Ca2YCu3 (P4/mmm)

Ca2YCu3 was modelled from Ca2YZn3 (P4/mmm) by replacing Zn by Cu.

How was it computed?
The geometry is from r2SCAN (our DFT code, 500 eV cutoff) under symmetry constraints. Values from PBEsol (our DFT code) follow a separate relaxation.

Computing times, on virtual CPUs of a shared AMD EPYC server
Method | k-points | One run
r2SCAN (our DFT code) | 11×11×4 | 59 s on 1 CPU
PBEsol (our DFT code) | 11×11×4 | 41 s on 1 CPU
revTPSS (VASP) | 11×11×4 | not given
MS-B86bl (VASP) | 11×11×4 | not given
HSE06 (our DFT code) | 9×9×3 | 46 s on 4 CPUs
HISS (our DFT code) | 9×9×3 | 48 s on 4 CPUs
One run is the wall time to compute the 6-atom cell from scratch, at fixed geometry with those k-points, plus any analysis of its bands, orbitals and charges, which differs between methods.

The plasma energy is the unscreened one, from the bands' slopes on the Fermi surface, which was sampled on a fine grid of its own, and not on the k-mesh. It is not the plasmon's energy, which is shifted by transitions between bands. Among metals that have been measured, Drude fits to optical data mostly come within 10% of such values for simple and noble metals. They are up to about 40% lower for transition metals and their compounds, and lower still for strongly correlated ones. The mean over directions is a root mean square. The resistivity is only the part that phonons cause in a perfect, ordered crystal, by the Boltzmann equation with harmonic phonons and no thermal expansion. In tests, half of 74 compounds measured 1.1 to 2 times r2SCAN's value, or 1.2 to 2.1 times PBEsol's, in part from their defects. A quarter measured more, carbides often several times as much, and a few about a third less than was computed. The mean over directions is the inverse of the mean conductivity, and is near a polycrystal's value.

Where are the atoms?
The crystal is tetragonal (P4/mmm). Its primitive cell in JSON:
{"lattice_angstrom": [[3.5221, 0.0, 0.0], [0.0, 3.5221, 0.0], [0.0, 0.0, 10.4928]], "species": ["Ca", "Ca", "Cu", "Cu", "Cu", "Y"], "fractional": [[0.0, 0.0, 0.3314], [0.0, 0.0, 0.6686], [0.5, 0.5, 0.5], [0.5, 0.5, 0.1442], [0.5, 0.5, 0.8558], [0.0, 0.0, 0.0]]}

What does the calculation predict?
Property | Method and value
Formation energy (eV/atom) | r2SCAN gives −0.083, PBEsol gives −0.080
Volume per atom (Å³) | r2SCAN gives 21.69, PBEsol gives 20.98
Resistivity from phonons at 300 K (mean over directions), in μΩ cm | r2SCAN gives 20.0, PBEsol gives 20.2
Drude plasma energy (mean over directions), in eV | r2SCAN gives 4.82, PBEsol gives 4.78

It has no band gap in r2SCAN. It has none in HSE06 or HISS either. OptB88-vdW in the program VASP disagrees on the formation energy, giving −0.215 eV/atom.

What is known of its stability?
At 0 K, r2SCAN finds no imaginary vibration in a supercell of 192 atoms.